Relaxed structures: Ba2SnO4

Films of Ba2SnO4 with (100) faces were cut to different thicknesses. Each has the bulk's composition, and bare surfaces. The in-plane lattice was held at the bulk's, and all atoms relaxed.

The (100) surface of Ba2SnO4 (I4/mmm), 4.2 Å film, relaxed in HSE06 (VASP):
14
Lattice="13.2615 0 0 0 4.1547 0 0 0 15.0766" pbc="T T F"
O 0 0 5.962
Ba 2.049 2.077 6.391
Ba 11.213 2.077 6.391
O 6.631 0 6.949
O 4.606 2.077 7.002
O 8.656 2.077 7.002
Sn 6.631 2.077 7.103
Sn 0 0 7.974
O 2.025 0 8.075
O 11.236 0 8.075
O 0 2.077 8.128
Ba 4.582 0 8.686
Ba 8.68 0 8.686
O 6.631 2.077 9.114

The (100) surface of Ba2SnO4 (I4/mmm), 4.2 Å film, relaxed in PBEsol (VASP):
14
Lattice="13.162 0 0 0 4.1531 0 0 0 15.0766" pbc="T T F"
O 0 0 5.985
Ba 2.024 2.077 6.405
Ba 11.138 2.077 6.405
O 6.581 0 6.912
O 4.538 2.077 6.998
O 8.624 2.077 6.998
Sn 6.581 2.077 7.066
Sn 0 0 8.01
O 2.043 0 8.079
O 11.119 0 8.079
O 0 2.077 8.165
Ba 4.557 0 8.672
Ba 8.605 0 8.672
O 6.581 2.077 9.091

The (100) surface of Ba2SnO4 (I4/mmm), 4.2 Å film, relaxed in r2SCAN (VASP):
14
Lattice="13.3168 0 0 0 4.1615 0 0 0 15.0766" pbc="T T F"
O 0 0 5.978
Ba 2.056 2.081 6.386
Ba 11.261 2.081 6.386
O 6.658 0 6.926
O 4.618 2.081 6.995
O 8.699 2.081 6.995
Sn 6.658 2.081 7.076
Sn 0 0 8.001
O 2.04 0 8.081
O 11.277 0 8.081
O 0 2.081 8.15
Ba 4.603 0 8.69
Ba 8.714 0 8.69
O 6.658 2.081 9.099

The (100) surface of Ba2SnO4 (I4/mmm), 6.2 Å film, relaxed in HSE06 (VASP):
21
Lattice="13.2615 0 0 0 4.1547 0 0 0 17.1532" pbc="T T F"
O 0 0 6.504
O 6.631 0 6.498
Sn 6.631 2.077 6.545
Ba 2.026 2.077 6.622
O 4.581 2.077 6.591
O 8.68 2.077 6.591
Ba 11.236 2.077 6.622
Sn 0 0 8.577
O 2.102 0 8.577
Ba 4.775 0 8.577
Ba 8.487 0 8.577
O 11.16 0 8.577
O 0 2.077 8.577
O 6.631 2.077 8.577
Ba 2.026 2.077 10.531
Ba 11.236 2.077 10.531
O 0 0 10.649
O 4.581 2.077 10.562
Sn 6.631 2.077 10.608
O 8.68 2.077 10.562
O 6.631 0 10.655

The (100) surface of Ba2SnO4 (I4/mmm), 6.2 Å film, relaxed in PBEsol (VASP):
21
Lattice="13.162 0 0 0 4.1531 0 0 0 17.1532" pbc="T T F"
O 0 0 6.493
O 6.581 0 6.508
Sn 6.581 2.077 6.533
Ba 2.004 2.077 6.634
O 4.516 2.077 6.605
O 8.646 2.077 6.605
Ba 11.158 2.077 6.634
Sn 0 0 8.577
O 2.108 0 8.577
Ba 4.739 0 8.577
Ba 8.423 0 8.577
O 11.054 0 8.577
O 0 2.077 8.577
O 6.581 2.077 8.577
Ba 2.004 2.077 10.519
O 4.516 2.077 10.548
O 8.646 2.077 10.548
Ba 11.158 2.077 10.519
O 6.581 0 10.646
Sn 6.581 2.077 10.62
O 0 0 10.66

The (100) surface of Ba2SnO4 (I4/mmm), 6.2 Å film, relaxed in r2SCAN (VASP):
21
Lattice="13.3168 0 0 0 4.1615 0 0 0 17.1532" pbc="T T F"
O 0 0 6.494
O 6.658 0 6.502
Sn 6.658 2.081 6.536
Ba 2.033 2.081 6.613
O 4.596 2.081 6.593
O 8.721 2.081 6.593
Ba 11.284 2.081 6.613
Sn 0 0 8.577
O 2.109 0 8.577
Ba 4.787 0 8.577
Ba 8.53 0 8.577
O 11.208 0 8.577
O 0 2.081 8.577
O 6.658 2.081 8.577
Ba 2.033 2.081 10.54
Ba 11.284 2.081 10.54
O 4.596 2.081 10.56
Sn 6.658 2.081 10.617
O 8.721 2.081 10.56
O 0 0 10.659
O 6.658 0 10.652

The (100) surface of Ba2SnO4 (I4/mmm), 8.3 Å film, relaxed in HSE06 (VASP):
28
Lattice="13.2615 0 0 0 4.1547 0 0 0 19.2298" pbc="T T F"
O 0 0 6.264
Ba 2.015 2.077 6.52
Ba 11.246 2.077 6.52
O 6.631 0 6.73
O 4.621 2.077 6.778
Sn 6.631 2.077 6.777
O 8.641 2.077 6.778
Sn 0 0 8.32
O 2.092 0 8.306
O 11.17 0 8.306
O 0 2.077 8.376
Ba 4.709 0 8.637
Ba 8.552 0 8.637
O 6.631 2.077 8.842
O 0 0 10.388
Ba 1.921 2.077 10.593
Ba 11.34 2.077 10.593
O 6.631 0 10.854
O 4.539 2.077 10.924
Sn 6.631 2.077 10.91
O 8.723 2.077 10.924
Sn 0 0 12.453
O 2.01 0 12.452
O 11.252 0 12.452
O 0 2.077 12.499
Ba 4.615 0 12.71
Ba 8.646 0 12.71
O 6.631 2.077 12.966

The (100) surface of Ba2SnO4 (I4/mmm), 8.3 Å film, relaxed in PBEsol (VASP):
28
Lattice="13.162 0 0 0 4.1531 0 0 0 19.2298" pbc="T T F"
O 0 0 6.259
Ba 2.001 2.077 6.537
Ba 11.161 2.077 6.537
O 6.581 0 6.721
O 4.555 2.077 6.794
Sn 6.581 2.077 6.756
O 8.607 2.077 6.794
Sn 0 0 8.324
O 2.101 0 8.312
O 11.061 0 8.312
O 0 2.077 8.397
Ba 4.679 0 8.646
Ba 8.483 0 8.646
O 6.581 2.077 8.831
O 0 0 10.399
Ba 1.902 2.077 10.584
Ba 11.26 2.077 10.584
O 6.581 0 10.833
O 4.48 2.077 10.918
Sn 6.581 2.077 10.906
O 8.682 2.077 10.918
O 2.026 0 12.436
O 11.136 0 12.436
Sn 0 0 12.474
O 0 2.077 12.509
Ba 4.58 0 12.693
Ba 8.582 0 12.693
O 6.581 2.077 12.971

The (100) surface of Ba2SnO4 (I4/mmm), 8.3 Å film, relaxed in r2SCAN (VASP):
28
Lattice="13.3168 0 0 0 4.1615 0 0 0 19.2298" pbc="T T F"
O 0 0 6.255
Ba 2.028 2.081 6.506
Ba 11.289 2.081 6.506
O 6.658 0 6.735
O 4.634 2.081 6.782
Sn 6.658 2.081 6.768
O 8.683 2.081 6.782
Sn 0 0 8.32
O 2.1 0 8.309
O 11.216 0 8.309
O 0 2.081 8.376
Ba 4.725 0 8.651
Ba 8.592 0 8.651
O 6.658 2.081 8.839
O 0 0 10.391
Ba 1.934 2.081 10.579
Ba 11.383 2.081 10.579
O 6.658 0 10.854
O 4.558 2.081 10.92
Sn 6.658 2.081 10.91
O 8.759 2.081 10.92
O 2.025 0 12.448
O 11.292 0 12.448
Sn 0 0 12.461
O 0 2.081 12.495
Ba 4.63 0 12.724
Ba 8.687 0 12.724
O 6.658 2.081 12.975

The (100) surface of Ba2SnO4 (I4/mmm), 10.4 Å film, relaxed in HSE06 (VASP):
35
Lattice="13.2615 0 0 0 4.1547 0 0 0 21.3064" pbc="T T F"
O 0 0 6.443
O 6.631 0 6.53
Ba 2.006 2.077 6.621
O 4.593 2.077 6.627
Sn 6.631 2.077 6.58
O 8.669 2.077 6.627
Ba 11.256 2.077 6.621
Sn 0 0 8.513
O 2.069 0 8.498
Ba 4.735 0 8.547
Ba 8.526 0 8.547
O 11.192 0 8.498
O 0 2.077 8.576
O 6.631 2.077 8.618
O 0 0 10.653
O 6.631 0 10.653
Ba 1.949 2.077 10.653
O 4.546 2.077 10.653
Sn 6.631 2.077 10.653
O 8.716 2.077 10.653
Ba 11.312 2.077 10.653
O 0 2.077 12.731
O 6.631 2.077 12.689
Sn 0 0 12.794
O 2.069 0 12.808
Ba 4.735 0 12.759
Ba 8.526 0 12.759
O 11.192 0 12.808
Ba 2.006 2.077 14.685
O 4.593 2.077 14.679
Sn 6.631 2.077 14.726
O 8.669 2.077 14.679
Ba 11.256 2.077 14.685
O 6.631 0 14.777
O 0 0 14.863

The (100) surface of Ba2SnO4 (I4/mmm), 10.4 Å film, relaxed in PBEsol (VASP):
35
Lattice="13.162 0 0 0 4.1531 0 0 0 21.3064" pbc="T T F"
O 0 0 6.434
O 6.581 0 6.535
Ba 1.989 2.077 6.637
O 4.527 2.077 6.643
Sn 6.581 2.077 6.563
O 8.635 2.077 6.643
Ba 11.173 2.077 6.637
Sn 0 0 8.512
O 2.08 0 8.502
O 11.082 0 8.502
Ba 4.701 0 8.555
Ba 8.461 0 8.555
O 0 2.077 8.586
O 6.581 2.077 8.61
O 0 0 10.653
O 6.581 0 10.653
Ba 1.931 2.077 10.653
O 4.488 2.077 10.653
Sn 6.581 2.077 10.653
O 8.674 2.077 10.653
Ba 11.231 2.077 10.653
O 0 2.077 12.72
O 6.581 2.077 12.696
Sn 0 0 12.795
O 2.08 0 12.804
Ba 4.701 0 12.752
Ba 8.461 0 12.752
O 11.082 0 12.804
Ba 1.989 2.077 14.67
O 4.527 2.077 14.663
Sn 6.581 2.077 14.744
O 8.635 2.077 14.663
Ba 11.173 2.077 14.67
O 6.581 0 14.771
O 0 0 14.872

The (100) surface of Ba2SnO4 (I4/mmm), 10.4 Å film, relaxed in r2SCAN (VASP):
35
Lattice="13.3168 0 0 0 4.1615 0 0 0 21.3064" pbc="T T F"
O 0 0 6.433
O 6.658 0 6.528
Ba 2.015 2.081 6.608
O 4.607 2.081 6.621
Sn 6.658 2.081 6.563
O 8.71 2.081 6.621
Ba 11.302 2.081 6.608
Sn 0 0 8.512
O 2.079 0 8.499
Ba 4.749 0 8.547
Ba 8.567 0 8.547
O 11.238 0 8.499
O 0 2.081 8.572
O 6.658 2.081 8.61
O 0 0 10.653
O 6.658 0 10.653
Ba 1.96 2.081 10.653
O 4.565 2.081 10.653
Sn 6.658 2.081 10.653
O 8.752 2.081 10.653
Ba 11.356 2.081 10.653
O 0 2.081 12.734
O 6.658 2.081 12.696
Sn 0 0 12.795
O 2.079 0 12.808
Ba 4.749 0 12.76
Ba 8.567 0 12.76
O 11.238 0 12.808
Ba 2.015 2.081 14.699
O 4.607 2.081 14.686
Sn 6.658 2.081 14.743
O 8.71 2.081 14.686
Ba 11.302 2.081 14.699
O 6.658 0 14.778
O 0 0 14.874
